Computed properties of SrPb3O4 (Pm)

This crystal was derived from PbO (Pca21) by replacing 25% of the Pb by Sr in an ordered pattern.

r2SCAN+rVV10: meta-GGA DFT (our DFT code), gave the structure
HSE06: hybrid DFT (our DFT code), at the r2SCAN+rVV10 geometry
rVV10: plane-wave DFT (our DFT code), relaxed for itself
DD-RSH-CAM: dielectric-dependent hybrid DFT (VASP), at the r2SCAN+rVV10 geometry

Computing times, on virtual CPUs of a shared AMD EPYC server
Method | k-points | One run
r2SCAN+rVV10 (our DFT code) | 5×5×6 | 70 s on 1 CPU
rVV10 (our DFT code) | 5×5×6 | 46 s on 1 CPU
r2SCAN (VASP) | 5×5×6 | not given
DD-RSH-CAM (VASP) | 3×3×3 | not given
HSE06 (our DFT code) | 3×3×3 | 47 s on 1 CPU
One run is the wall time to compute the 8-atom cell from scratch, at fixed geometry with those k-points, plus any analysis of its bands, orbitals and charges, which differs between methods. One run of DD-RSH-CAM (VASP) leaves out the run for its permittivity. Semilocal runs correct the energies, forces and stresses of HSE06 (our DFT code) for a coarse k-mesh, and a single run's time leaves them out.

The DD-RSH-CAM k-mesh misses a band edge, which was reached by a step of 0.58 eV along the r2SCAN+rVV10 bands. Spin-orbit coupling is left out of the properties listed below, though the crystal holds Pb. DD-RSH-CAM is a range-separated dielectric-dependent hybrid on PBE, with full exact exchange at short range and a share 1/ε∞ at long range. Its range is here the published mean, and isn't fitted. By the cell's electronic permittivity in r2SCAN, 1/ε∞ is 16.0%. The HSE06 k-mesh is coarse, which can put its gap about 0.05 eV off.

The crystal is monoclinic (Pm). Its primitive cell in extended XYZ format, in Å:
8
Lattice="5.3354 -0.1708 0 -0.1814 5.5894 0 0 0 4.8573" pbc="T T T"
O 0.426 0.848 2.15
O 4.674 4.272 4.579
O 2.546 0.855 4.579
O 2.914 4.747 2.15
Sr 5.259 1.151 4.579
Pb 5.073 4.086 2.15
Pb 2.604 1.321 2.15
Pb 2.455 4.223 4.579

Sr has 5 O at 2.50 to 2.73 Å; Pb has 4 O at 2.22 to 2.53 Å.

Property | r2SCAN+rVV10 | HSE06 | rVV10 | DD-RSH-CAM
Band gap (eV) | 2.22 | 2.70 | 1.45 | 3.15
Formation energy (eV/atom) | −1.695 | n/a | −1.656 | n/a
Volume per atom (Å³) | 18.09 | n/a | 18.69 | n/a
Harmonic-mean electron mass (m_e) | 0.355 | 0.346 | 0.296 | n/a
Harmonic-mean hole mass (m_e) | 0.98 | 0.90 | n/a | n/a

In r2SCAN+rVV10 the gap is indirect; the valence edge is mainly O p and Pb s; the conduction edge is mainly Pb p.

At 0 K, r2SCAN+rVV10 finds it unstable, with imaginary vibration at the zone centre (down to 43i cm⁻¹).